Relaxed structures: AuSn

In AuSn, every Sn atom was replaced by Al, In or Sb. Each began in the structure of AuSn, and the atoms and the lattice relaxed within its symmetry.

AuSn (P63/mmc), relaxed in r2SCAN (our DFT code):
{"group": "P6_3/mmc", "cell": {"a": 4.358, "c": 5.582}, "sites": [["Au", "2a", 0, 0, 0], ["Sn", "2c", "1/3", "2/3", 0.25]]}

AuSn (P63/mmc), relaxed in vdW-DF2 (SIESTA):
{"group": "P6_3/mmc", "cell": {"a": 4.622, "c": 5.949}, "sites": [["Au", "2a", 0, 0, 0], ["Sn", "2c", "1/3", "2/3", 0.25]]}

AuAl (P63/mmc), unstable to distortion according to a learned potential, relaxed in r2SCAN (our DFT code):
{"group": "P6_3/mmc", "cell": {"a": 3.876, "c": 5.635}, "sites": [["Al", "2c", "1/3", "2/3", 0.25], ["Au", "2a", 0, 0, 0]]}

AuAl (P63/mmc), unstable to distortion according to a learned potential, relaxed in PBEsol (our DFT code):
{"group": "P6_3/mmc", "cell": {"a": 3.861, "c": 5.616}, "sites": [["Al", "2c", "1/3", "2/3", 0.25], ["Au", "2a", 0, 0, 0]]}

AuAl (P63/mmc), unstable to distortion according to a learned potential, relaxed in LDA (GPAW):
{"group": "P6_3/mmc", "cell": {"a": 3.836, "c": 5.591}, "sites": [["Al", "2c", "1/3", "2/3", 0.25], ["Au", "2a", 0, 0, 0]]}

AuAl (P63/mmc), unstable to distortion according to a learned potential, relaxed in OFR2 (VASP):
{"group": "P6_3/mmc", "cell": {"a": 3.86, "c": 5.612}, "sites": [["Al", "2c", "1/3", "2/3", 0.25], ["Au", "2a", 0, 0, 0]]}

AuAl (P63/mmc), unstable to distortion according to a learned potential, relaxed in LAK (VASP):
{"group": "P6_3/mmc", "cell": {"a": 3.909, "c": 5.726}, "sites": [["Al", "2c", "1/3", "2/3", 0.25], ["Au", "2a", 0, 0, 0]]}

AuAl (P63/mmc), unstable to distortion according to a learned potential, relaxed in vdW-DF2 (SIESTA):
{"group": "P6_3/mmc", "cell": {"a": 4.021, "c": 5.94}, "sites": [["Al", "2c", "1/3", "2/3", 0.25], ["Au", "2a", 0, 0, 0]]}

AuIn (P63/mmc), relaxed in LDA (GPAW):
{"group": "P6_3/mmc", "cell": {"a": 4.206, "c": 5.549}, "sites": [["Au", "2a", 0, 0, 0], ["In", "2c", "1/3", "2/3", 0.25]]}

AuIn (P63/mmc), relaxed in OFR2 (VASP):
{"group": "P6_3/mmc", "cell": {"a": 4.261, "c": 5.585}, "sites": [["Au", "2a", 0, 0, 0], ["In", "2c", "1/3", "2/3", 0.25]]}

AuIn (P63/mmc), relaxed in LAK (VASP):
{"group": "P6_3/mmc", "cell": {"a": 4.386, "c": 5.928}, "sites": [["Au", "2a", 0, 0, 0], ["In", "2c", "1/3", "2/3", 0.25]]}

AuIn (P63/mmc), relaxed in vdW-DF2 (SIESTA) (doubtful: it relaxed to a cell whose proportions differ from the given one's by over 8%):
{"group": "P6_3/mmc", "cell": {"a": 4.403, "c": 6.399}, "sites": [["Au", "2a", 0, 0, 0], ["In", "2c", "1/3", "2/3", 0.25]]}

AuSb (P63/mmc), relaxed in r2SCAN (our DFT code):
{"group": "P6_3/mmc", "cell": {"a": 4.415, "c": 5.611}, "sites": [["Au", "2a", 0, 0, 0], ["Sb", "2c", "1/3", "2/3", 0.25]]}

AuSb (P63/mmc), relaxed in PBEsol (our DFT code):
{"group": "P6_3/mmc", "cell": {"a": 4.39, "c": 5.543}, "sites": [["Au", "2a", 0, 0, 0], ["Sb", "2c", "1/3", "2/3", 0.25]]}

AuSb (P63/mmc), relaxed in LDA (GPAW):
{"group": "P6_3/mmc", "cell": {"a": 4.349, "c": 5.536}, "sites": [["Au", "2a", 0, 0, 0], ["Sb", "2c", "1/3", "2/3", 0.25]]}

AuSb (P63/mmc), relaxed in OFR2 (VASP):
{"group": "P6_3/mmc", "cell": {"a": 4.385, "c": 5.567}, "sites": [["Au", "2a", 0, 0, 0], ["Sb", "2c", "1/3", "2/3", 0.25]]}

AuSb (P63/mmc), relaxed in LAK (VASP):
{"group": "P6_3/mmc", "cell": {"a": 4.489, "c": 5.856}, "sites": [["Au", "2a", 0, 0, 0], ["Sb", "2c", "1/3", "2/3", 0.25]]}

AuSb (P63/mmc), relaxed in vdW-DF2 (SIESTA):
{"group": "P6_3/mmc", "cell": {"a": 4.638, "c": 5.909}, "sites": [["Au", "2a", 0, 0, 0], ["Sb", "2c", "1/3", "2/3", 0.25]]}

AuAl (P63/mmc), held on the lattice of AuSn, relaxed in r2SCAN (our DFT code):
{"group": "P6_3/mmc", "cell": {"a": 4.358, "c": 5.582}, "sites": [["Al", "2c", "1/3", "2/3", 0.25], ["Au", "2a", 0, 0, 0]]}

AuAl (P63/mmc), held on the lattice of AuSn, relaxed in PBEsol (our DFT code):
{"group": "P6_3/mmc", "cell": {"a": 4.336, "c": 5.534}, "sites": [["Al", "2c", "1/3", "2/3", 0.25], ["Au", "2a", 0, 0, 0]]}

AuAl (P63/mmc), held on the lattice of AuSn, relaxed in LDA (GPAW):
{"group": "P6_3/mmc", "cell": {"a": 4.284, "c": 5.531}, "sites": [["Al", "2c", "1/3", "2/3", 0.25], ["Au", "2a", 0, 0, 0]]}

AuAl (P63/mmc), held on the lattice of AuSn, relaxed in OFR2 (VASP):
{"group": "P6_3/mmc", "cell": {"a": 4.331, "c": 5.552}, "sites": [["Al", "2c", "1/3", "2/3", 0.25], ["Au", "2a", 0, 0, 0]]}

AuAl (P63/mmc), held on the lattice of AuSn, relaxed in LAK (VASP):
{"group": "P6_3/mmc", "cell": {"a": 4.483, "c": 5.778}, "sites": [["Al", "2c", "1/3", "2/3", 0.25], ["Au", "2a", 0, 0, 0]]}

AuAl (P63/mmc), held on the lattice of AuSn, relaxed in vdW-DF2 (SIESTA):
{"group": "P6_3/mmc", "cell": {"a": 4.622, "c": 5.951}, "sites": [["Al", "2c", "1/3", "2/3", 0.25], ["Au", "2a", 0, 0, 0]]}
